Relaxed structures: Al4PAs2Sb

In Al4PAs2Sb, every Al atom was replaced by B or Ga. Each began in the structure of Al4PAs2Sb, and the atoms and the lattice relaxed within its symmetry.

Al4PAs2Sb (Pmm2), relaxed in LDA (Quantum ESPRESSO):
{"group": "Pmm2", "cell": {"a": 4.029, "b": 8.073, "c": 5.682}, "sites": [["Al", "1c", 0.5, 0, 0.7831], ["Al", "1d", 0.5, 0.5, 0.7292], ["Al", "2g", 0, 0.2706, 0.245], ["As", "2h", 0.5, 0.2627, 0.9994], ["P", "1b", 0, 0.5, 0.5007], ["Sb", "1a", 0, 0, 0.4982]]}

Al4PAs2Sb (Pmm2), relaxed in MS1 (VASP):
{"group": "Pmm2", "cell": {"a": 4.079, "b": 8.179, "c": 5.761}, "sites": [["Al", "1c", 0.5, 0, 0.7838], ["Al", "1d", 0.5, 0.5, 0.7288], ["Al", "2g", 0, 0.271, 0.2451], ["As", "2h", 0.5, 0.2628, 0.9994], ["P", "1b", 0, 0.5, 0.4996], ["Sb", "1a", 0, 0, 0.4988]]}

B4PAs2Sb (Pmm2), relaxed in LDA (Quantum ESPRESSO):
{"group": "Pmm2", "cell": {"a": 3.387, "b": 6.792, "c": 4.788}, "sites": [["As", "2h", 0.5, 0.2624, 0.9998], ["B", "1c", 0.5, 0, 0.7882], ["B", "1d", 0.5, 0.5, 0.722], ["B", "2g", 0, 0.2743, 0.2469], ["P", "1b", 0, 0.5, 0.4936], ["Sb", "1a", 0, 0, 0.5028]]}

B4PAs2Sb (Pmm2), relaxed in MS1 (VASP):
{"group": "Pmm2", "cell": {"a": 3.421, "b": 6.868, "c": 4.841}, "sites": [["As", "2h", 0.5, 0.2624, 0.9998], ["B", "1c", 0.5, 0, 0.7897], ["B", "1d", 0.5, 0.5, 0.7214], ["B", "2g", 0, 0.2754, 0.2467], ["P", "1b", 0, 0.5, 0.4926], ["Sb", "1a", 0, 0, 0.5032]]}

Ga4PAs2Sb (Pmm2), relaxed in LDA (Quantum ESPRESSO):
{"group": "Pmm2", "cell": {"a": 4.006, "b": 8.021, "c": 5.647}, "sites": [["As", "2h", 0.5, 0.2618, 0.9995], ["Ga", "1c", 0.5, 0, 0.7813], ["Ga", "1d", 0.5, 0.5, 0.7287], ["Ga", "2g", 0, 0.2699, 0.2461], ["P", "1b", 0, 0.5, 0.4993], ["Sb", "1a", 0, 0, 0.4994]]}

Ga4PAs2Sb (Pmm2), relaxed in MS1 (VASP):
{"group": "Pmm2", "cell": {"a": 4.039, "b": 8.135, "c": 5.772}, "sites": [["As", "2h", 0.5, 0.2606, 0.9991], ["Ga", "1c", 0.5, 0, 0.7784], ["Ga", "1d", 0.5, 0.5, 0.7303], ["Ga", "2g", 0, 0.2675, 0.248], ["P", "1b", 0, 0.5, 0.4971], ["Sb", "1a", 0, 0, 0.5]]}

Ga4PAs2Sb (Pmm2), held on the lattice of Al4PAs2Sb, relaxed in r2SCAN (VASP):
{"group": "Pmm2", "cell": {"a": 4.064, "b": 8.147, "c": 5.734}, "sites": [["As", "2h", 0.5, 0.2616, 0.9995], ["Ga", "1c", 0.5, 0, 0.7812], ["Ga", "1d", 0.5, 0.5, 0.7294], ["Ga", "2g", 0, 0.2698, 0.246], ["P", "1b", 0, 0.5, 0.4985], ["Sb", "1a", 0, 0, 0.4999]]}

Ga4PAs2Sb (Pmm2), held on the lattice of Al4PAs2Sb, relaxed in PBEsol (VASP):
{"group": "Pmm2", "cell": {"a": 4.063, "b": 8.144, "c": 5.73}, "sites": [["As", "2h", 0.5, 0.2617, 0.9995], ["Ga", "1c", 0.5, 0, 0.7812], ["Ga", "1d", 0.5, 0.5, 0.729], ["Ga", "2g", 0, 0.2702, 0.2461], ["P", "1b", 0, 0.5, 0.4989], ["Sb", "1a", 0, 0, 0.4995]]}

Ga4PAs2Sb (Pmm2), held on the lattice of Al4PAs2Sb, relaxed in LDA (Quantum ESPRESSO):
{"group": "Pmm2", "cell": {"a": 4.029, "b": 8.073, "c": 5.682}, "sites": [["As", "2h", 0.5, 0.2616, 0.9996], ["Ga", "1c", 0.5, 0, 0.7807], ["Ga", "1d", 0.5, 0.5, 0.7291], ["Ga", "2g", 0, 0.2698, 0.2462], ["P", "1b", 0, 0.5, 0.499], ["Sb", "1a", 0, 0, 0.4996]]}

Ga4PAs2Sb (Pmm2), held on the lattice of Al4PAs2Sb, relaxed in MS1 (VASP):
{"group": "Pmm2", "cell": {"a": 4.079, "b": 8.179, "c": 5.761}, "sites": [["As", "2h", 0.5, 0.2606, 0.9993], ["Ga", "1c", 0.5, 0, 0.7786], ["Ga", "1d", 0.5, 0.5, 0.7304], ["Ga", "2g", 0, 0.268, 0.2474], ["P", "1b", 0, 0.5, 0.4974], ["Sb", "1a", 0, 0, 0.5002]]}
